Relaxed structures: GeBi3SbTe7

In GeBi3SbTe7, every Te atom was replaced by S or Se. Each began in the structure of GeBi3SbTe7, and the atoms and the lattice relaxed within its symmetry.

GeBi3SbTe7 (P3m1), relaxed in rVV10:
{"group": "P3m1", "cell": {"a": 4.438, "c": 24.157}, "sites": [["Bi", "1b", "1/3", "2/3", 0.8418], ["Bi", "1c", "2/3", "1/3", 0.1568], ["Bi", "1c", "2/3", "1/3", 0.417], ["Ge", "1a", 0, 0, 0.9993], ["Sb", "1b", "1/3", "2/3", 0.5858], ["Te", "1a", 0, 0, 0.2297], ["Te", "1a", 0, 0, 0.5033], ["Te", "1a", 0, 0, 0.7687], ["Te", "1b", "1/3", "2/3", 0.0691], ["Te", "1b", "1/3", "2/3", 0.3435], ["Te", "1c", "2/3", "1/3", 0.6559], ["Te", "1c", "2/3", "1/3", 0.9291]]}
